Monoclinic Cd2HgSe2Te from first principles

The starting structure is that of CdSe (P6_3mc), with 1/3 of the Se replaced by Te and 1/3 of the Cd replaced by Hg in one ordered arrangement.

Method
We optimised the atoms and lattice with plane-wave r2SCAN in our DFT code, keeping the symmetry. We then ran the hybrid HSE06 (VASP) on the result. For comparison we relaxed it with PBEsol (our DFT code).

Computing times, on virtual CPUs of a shared AMD EPYC server
Method | k-points | One run
r2SCAN (our DFT code) | 6×6×3 | 3.1 min on 2 CPUs
PBEsol (our DFT code) | 6×6×3 | 2.7 min on 1 CPU
revTPSS (VASP) | 6×6×3 | not given
HSE06 (VASP) | 4×4×2 | not given
r2SCANh+SOC (our DFT code) | 4×4×2 | 6.8 min on 16 CPUs
One run is the wall time to compute the 12-atom cell from scratch, at fixed geometry with those k-points, plus any analysis of its bands, orbitals and charges, which differs between methods. Semilocal runs correct the energies, forces and stresses of r2SCANh+SOC (our DFT code) for a coarse k-mesh, and a single run's time leaves them out.

Spin-orbit coupling is left out of the properties listed below, though the crystal holds Hg and Te.

Structure
Monoclinic, Cm (No. 8), with a = 16.445 Å, b = 4.453 Å, c = 10.568 Å, β = 105.5°
Se 2a (0.2686, 0, 0.4000), 2a (0.9813, 0, 0.3492), 2a (0.9262, 0, 0.7360), 2a (0.3240, 0, 0.0156)
Cd 2a (0.3908, 0, 0.2745), 2a (0.0452, 0, 0.6087), 2a (0.4401, 0, 0.8803), 2a (0.7327, 0, 0.9521)
Te 2a (0.6520, 0, 0.6795), 2a (0.5980, 0, 0.0719)
Hg 2a (0.7785, 0, 0.5453), 2a (0.1110, 0, 0.2386)

Stability
At 0 K, r2SCAN finds no imaginary vibration at the zone centre.

Properties
Property | r2SCAN | HSE06 | PBEsol
Band gap (eV) | 0.36 | 0.77 | 0.00
Formation energy (eV/atom) | −0.531 | n/a | −0.387
Volume per atom (Å³) | 31.07 | n/a | 30.25
Bulk modulus (GPa) | n/a | n/a | 47
Harmonic-mean electron mass (m_e) | 0.046 | n/a | n/a

In r2SCAN the valence edge is mainly Te p and Se p; the conduction edge is mainly Cd s and Hg s.